Crystal record: Cr2AsCl (P-6m2)

The starting structure is that of MnTe (P6_3/mmc), with Te replaced by equal parts of As and Cl and Mn replaced by Cr in one ordered arrangement.

PBEsol: plane-wave DFT (VASP), gave the structure
HSEsol: hybrid DFT (VASP), at the PBEsol geometry
PET-OMat-S: machine-learned potential, relaxed for itself
r2SCAN: meta-GGA DFT (VASP), at the PBEsol geometry

Computing times, on virtual CPUs of a shared Intel Xeon server
Method | k-points | One run
PBEsol (VASP) | 13×13×6 | 1.9 min on 1 CPU
r2SCAN (VASP) | 13×13×6 | 8 min on 1 CPU
HSEsol (VASP) | 7×7×4 | 6.2 min on 16 CPUs
PET-OMat-S | n/a | under 1 s on 1 CPU
One run is the wall time to compute the 4-atom cell from scratch, at fixed geometry with those k-points, plus any analysis of its bands, orbitals and charges, which differs between methods.

A machine-learned potential finds that this structure, once disturbed, distorts and gains at least 32 meV per atom. The Fermi velocity is from interpolated bands, which at times puts it 10 to 20% too low. The density of states is a broadened average over interpolated bands, and can be 20% or more from the value at the Fermi level itself. Bulk Cr2AsCl was computed with parallel spins. At its relaxed geometry under PBEsol, the lower of two antiparallel starts ends about 35 meV per magnetic atom higher, and no other order was tried.

The crystal is hexagonal (P-6m2). Its primitive cell in JSON:
{"lattice_angstrom": [[3.5364, 0.0, 0.0], [-1.7682, 3.0626, 0.0], [0.0, 0.0, 6.1502]], "species": ["Cl", "Cr", "Cr", "As"], "fractional": [[0.3333, 0.6667, 0.5], [0.6667, 0.3333, 0.7727], [0.6667, 0.3333, 0.2273], [0.0, 0.0, 0.0]]}

Property | Method and value
Formation energy (eV/atom) | PBEsol gives −0.021, PET-OMat-S gives −0.148
Spin moment per atom (μB) | PBEsol gives 1.66, HSEsol gives 2.00, r2SCAN gives 1.97
Volume per atom (Å³) | PBEsol gives 16.65, PET-OMat-S gives 19.09
Density of states at E_F (states/eV per atom) | PBEsol gives 0.54, r2SCAN gives 0.40
Mean Fermi velocity (10⁵ m/s) | PBEsol gives 3.2, r2SCAN gives 3.1

It has no band gap in PBEsol, and the states at the Fermi level are mainly Cr d.

At 0 K, PET-OMat-S finds almost no stiffness against one strain.